Relaxed structures: Si

Hydrostatic pressure was applied to Si. The atoms and the lattice relaxed at each pressure.

Si (I4/mmm), relaxed in HSE06 (VASP):
{"group": "I4/mmm", "cell": {"a": 6.644, "c": 3.837}, "sites": [["Si", "8h", 0.1787, 0.1787, 0]]}

Si (I4/mmm), relaxed in r2SCAN+rVV10 (VASP):
{"group": "I4/mmm", "cell": {"a": 6.636, "c": 3.837}, "sites": [["Si", "8h", 0.1789, 0.1789, 0]]}

Si (I4/mmm), at 2 GPa, relaxed in HSE06 (VASP):
{"group": "I4/mmm", "cell": {"a": 6.593, "c": 3.815}, "sites": [["Si", "8h", 0.1789, 0.1789, 0]]}

Si (I4/mmm), at 2 GPa, relaxed in PBEsol (VASP):
{"group": "I4/mmm", "cell": {"a": 6.593, "c": 3.815}, "sites": [["Si", "8h", 0.1789, 0.1789, 0]]}

Si (I4/mmm), at 2 GPa, relaxed in r2SCAN (VASP):
{"group": "I4/mmm", "cell": {"a": 6.598, "c": 3.818}, "sites": [["Si", "8h", 0.179, 0.179, 0]]}

Si (I4/mmm), at 2 GPa, relaxed in r2SCAN+rVV10 (VASP):
{"group": "I4/mmm", "cell": {"a": 6.585, "c": 3.815}, "sites": [["Si", "8h", 0.1791, 0.1791, 0]]}

Si (I4/mmm), at 4 GPa, relaxed in HSE06 (VASP):
{"group": "I4/mmm", "cell": {"a": 6.546, "c": 3.794}, "sites": [["Si", "8h", 0.1791, 0.1791, 0]]}

Si (I4/mmm), at 4 GPa, relaxed in PBEsol (VASP):
{"group": "I4/mmm", "cell": {"a": 6.544, "c": 3.794}, "sites": [["Si", "8h", 0.1791, 0.1791, 0]]}

Si (I4/mmm), at 4 GPa, relaxed in r2SCAN (VASP):
{"group": "I4/mmm", "cell": {"a": 6.551, "c": 3.798}, "sites": [["Si", "8h", 0.1791, 0.1791, 0]]}

Si (I4/mmm), at 4 GPa, relaxed in r2SCAN+rVV10 (VASP):
{"group": "I4/mmm", "cell": {"a": 6.538, "c": 3.795}, "sites": [["Si", "8h", 0.1792, 0.1792, 0]]}

Si (I4/mmm), at 6 GPa, relaxed in HSE06 (VASP):
{"group": "I4/mmm", "cell": {"a": 6.503, "c": 3.776}, "sites": [["Si", "8h", 0.1792, 0.1792, 0]]}

Si (I4/mmm), at 6 GPa, relaxed in PBEsol (VASP):
{"group": "I4/mmm", "cell": {"a": 6.498, "c": 3.776}, "sites": [["Si", "8h", 0.1793, 0.1793, 0]]}

Si (I4/mmm), at 6 GPa, relaxed in r2SCAN (VASP):
{"group": "I4/mmm", "cell": {"a": 6.507, "c": 3.779}, "sites": [["Si", "8h", 0.1793, 0.1793, 0]]}

Si (I4/mmm), at 6 GPa, relaxed in r2SCAN+rVV10 (VASP):
{"group": "I4/mmm", "cell": {"a": 6.495, "c": 3.777}, "sites": [["Si", "8h", 0.1794, 0.1794, 0]]}
